Relaxed structures: Hf5MoCo4

Shear strain was applied to Hf5MoCo4 between [100] and [001]. The strain is the decrease of the right angle between them, in hundredths of a radian. Only the atoms relaxed in the strained cells.

Hf5MoCo4 (P4/mmm), +1.5% shear strain between [100] and [001], spin-polarized, relaxed in r2SCAN:
{"group": "P2/m", "cell": {"a": 3.196, "b": 3.196, "c": 16.03, "beta": 90.86}, "sites": [["Co", "2n", 0.4983, 0.5, 0.7076], ["Co", "2n", 0.4992, 0.5, 0.9023], ["Hf", "1a", 0, 0, 0], ["Hf", "2m", 0.0003, 0, 0.395], ["Hf", "2m", 0.0013, 0, 0.1969], ["Mo", "1h", 0.5, 0.5, 0.5]]}

Hf5MoCo4 (P4/mmm), +1.5% shear strain between [100] and [001], spin-polarized, relaxed in PBEsol:
{"group": "P2/m", "cell": {"a": 3.166, "b": 3.166, "c": 15.599, "beta": 90.86}, "sites": [["Co", "2n", 0.499, 0.5, 0.2905], ["Co", "2n", 0.4998, 0.5, 0.098], ["Hf", "1a", 0, 0, 0], ["Hf", "2m", 0, 0, 0.8035], ["Hf", "2m", 0.0026, 0, 0.6061], ["Mo", "1h", 0.5, 0.5, 0.5]]}

Hf5MoCo4 (P4/mmm), +3% shear strain between [100] and [001], spin-polarized, relaxed in r2SCAN:
{"group": "P2/m", "cell": {"a": 3.196, "b": 3.196, "c": 16.031, "beta": 91.72}, "sites": [["Co", "2n", 0.4965, 0.5, 0.7076], ["Co", "2n", 0.4985, 0.5, 0.9023], ["Hf", "1a", 0, 0, 0], ["Hf", "2m", 0.0009, 0, 0.395], ["Hf", "2m", 0.0026, 0, 0.1969], ["Mo", "1h", 0.5, 0.5, 0.5]]}

Hf5MoCo4 (P4/mmm), +3% shear strain between [100] and [001], spin-polarized, relaxed in PBEsol:
{"group": "P2/m", "cell": {"a": 3.166, "b": 3.166, "c": 15.6, "beta": 91.72}, "sites": [["Co", "2n", 0.4978, 0.5, 0.2905], ["Co", "2n", 0.4994, 0.5, 0.098], ["Hf", "1a", 0, 0, 0], ["Hf", "2m", 0.0003, 0, 0.8035], ["Hf", "2m", 0.0052, 0, 0.6061], ["Mo", "1h", 0.5, 0.5, 0.5]]}

Hf5MoCo4 (P4/mmm), +4.5% shear strain between [100] and [001], spin-polarized, relaxed in r2SCAN:
{"group": "P2/m", "cell": {"a": 3.197, "b": 3.196, "c": 16.034, "beta": 92.58}, "sites": [["Co", "2n", 0.4947, 0.5, 0.7076], ["Co", "2n", 0.4978, 0.5, 0.9022], ["Hf", "1a", 0, 0, 0], ["Hf", "2m", 0.002, 0, 0.3949], ["Hf", "2m", 0.0038, 0, 0.1969], ["Mo", "1h", 0.5, 0.5, 0.5]]}

Hf5MoCo4 (P4/mmm), +4.5% shear strain between [100] and [001], spin-polarized, relaxed in PBEsol:
{"group": "P2/m", "cell": {"a": 3.166, "b": 3.166, "c": 15.602, "beta": 92.58}, "sites": [["Co", "2n", 0.4965, 0.5, 0.2905], ["Co", "2n", 0.499, 0.5, 0.098], ["Hf", "1a", 0, 0, 0], ["Hf", "2m", 0.0007, 0, 0.8035], ["Hf", "2m", 0.0079, 0, 0.6061], ["Mo", "1h", 0.5, 0.5, 0.5]]}
